Relaxed structures: Sc4SnBiN2

One point defect at a time was put into Sc4SnBiN2: Sn-on-Sc antisite (site 1 of 2); Bi-on-Sn antisite; Sc-on-Bi antisite. The perfect cell has 32 atoms. Its lattice was held, and the atoms relaxed.

A neutral Sn-on-Sc antisite (site 1 of 2) in Sc4SnBiN2 (P-6m2), 32-atom cell, relaxed in r2SCAN:
{"group": "P3m1", "cell": {"a": 6.678, "c": 14.359}, "sites": [["Bi", "1a", 0, 0, 0.4993], ["Bi", "3d", 0.5031, 0.0063, 0.5073], ["N", "1c", "2/3", "1/3", 0.2488], ["N", "1c", "2/3", "1/3", 0.754], ["N", "3d", 0.1569, 0.3137, 0.2408], ["N", "3d", 0.1664, 0.3329, 0.7531], ["Sc", "1a", 0, 0, 0.1594], ["Sc", "1a", 0, 0, 0.8361], ["Sc", "1b", "1/3", "2/3", 0.6716], ["Sc", "3d", 0.0012, 0.5006, 0.8349], ["Sc", "3d", 0.3337, 0.1669, 0.6754], ["Sc", "3d", 0.3344, 0.1672, 0.3271], ["Sc", "3d", 0.5002, 0.0004, 0.1643], ["Sn", "1b", "1/3", "2/3", 0.326], ["Sn", "1b", "1/3", "2/3", 0.9997], ["Sn", "3d", 0.3383, 0.1691, 0.9988]]}

A neutral Sn-on-Sc antisite (site 1 of 2) in Sc4SnBiN2 (P-6m2), 32-atom cell, relaxed in PBEsol:
{"group": "P3m1", "cell": {"a": 6.603, "c": 14.319}, "sites": [["Bi", "1a", 0, 0, 0.4993], ["Bi", "3d", 0.5029, 0.0058, 0.507], ["N", "1c", "2/3", "1/3", 0.2481], ["N", "1c", "2/3", "1/3", 0.7543], ["N", "3d", 0.158, 0.3159, 0.24], ["N", "3d", 0.1664, 0.3329, 0.7536], ["Sc", "1a", 0, 0, 0.1598], ["Sc", "1a", 0, 0, 0.8357], ["Sc", "1b", "1/3", "2/3", 0.6721], ["Sc", "3d", 0.0014, 0.5007, 0.8345], ["Sc", "3d", 0.3335, 0.1667, 0.6756], ["Sc", "3d", 0.3336, 0.1668, 0.3269], ["Sc", "3d", 0.5006, 0.0012, 0.1647], ["Sn", "1b", "1/3", "2/3", 0.3275], ["Sn", "1b", "1/3", "2/3", 0.9998], ["Sn", "3d", 0.3377, 0.1688, 0.9987]]}

A neutral Bi-on-Sn antisite in Sc4SnBiN2 (P-6m2), 32-atom cell, relaxed in r2SCAN:
{"group": "P-6m2", "cell": {"a": 6.678, "c": 14.359}, "sites": [["Bi", "1b", 0, 0, 0.5], ["Bi", "1c", "1/3", "2/3", 0], ["Bi", "3k", 0.0001, 0.5001, 0.5], ["N", "2i", "2/3", "1/3", 0.2506], ["N", "6n", 0.1672, 0.3344, 0.2501], ["Sc", "2g", 0, 0, 0.1678], ["Sc", "2h", "1/3", "2/3", 0.3289], ["Sc", "6n", 0.3324, 0.1662, 0.3294], ["Sc", "6n", 0.5018, 0.0036, 0.1683], ["Sn", "3j", 0.3323, 0.1662, 0]]}

A neutral Bi-on-Sn antisite in Sc4SnBiN2 (P-6m2), 32-atom cell, relaxed in PBEsol:
{"group": "P-6m2", "cell": {"a": 6.603, "c": 14.319}, "sites": [["Bi", "1b", 0, 0, 0.5], ["Bi", "1c", "1/3", "2/3", 0], ["Bi", "3k", 0.0001, 0.5, 0.5], ["N", "2i", "2/3", "1/3", 0.2501], ["N", "6n", 0.167, 0.3339, 0.2496], ["Sc", "2g", 0, 0, 0.1681], ["Sc", "2h", "1/3", "2/3", 0.3286], ["Sc", "6n", 0.3327, 0.1663, 0.329], ["Sc", "6n", 0.5015, 0.003, 0.1686], ["Sn", "3j", 0.3325, 0.1663, 0]]}

A neutral Sc-on-Bi antisite in Sc4SnBiN2 (P-6m2), 32-atom cell, relaxed in r2SCAN:
{"group": "P-6m2", "cell": {"a": 6.678, "c": 14.359}, "sites": [["Bi", "3k", 0.5005, 0.0009, 0.5], ["N", "2i", "2/3", "1/3", 0.2467], ["N", "6n", 0.1677, 0.3354, 0.2445], ["Sc", "1b", 0, 0, 0.5], ["Sc", "2g", 0, 0, 0.1623], ["Sc", "2h", "1/3", "2/3", 0.3289], ["Sc", "6n", 0.0009, 0.5005, 0.165], ["Sc", "6n", 0.3263, 0.1631, 0.3251], ["Sn", "1c", "1/3", "2/3", 0], ["Sn", "3j", 0.3363, 0.1681, 0]]}

A neutral Sc-on-Bi antisite in Sc4SnBiN2 (P-6m2), 32-atom cell, relaxed in PBEsol:
{"group": "P-6m2", "cell": {"a": 6.603, "c": 14.319}, "sites": [["Bi", "3k", 0.5002, 0.0005, 0.5], ["N", "2i", "2/3", "1/3", 0.247], ["N", "6n", 0.1673, 0.3345, 0.2455], ["Sc", "1b", 0, 0, 0.5], ["Sc", "2g", 0, 0, 0.164], ["Sc", "2h", "1/3", "2/3", 0.3288], ["Sc", "6n", 0.0008, 0.5004, 0.1659], ["Sc", "6n", 0.3287, 0.1643, 0.3257], ["Sn", "1c", "1/3", "2/3", 0], ["Sn", "3j", 0.3352, 0.1676, 0]]}
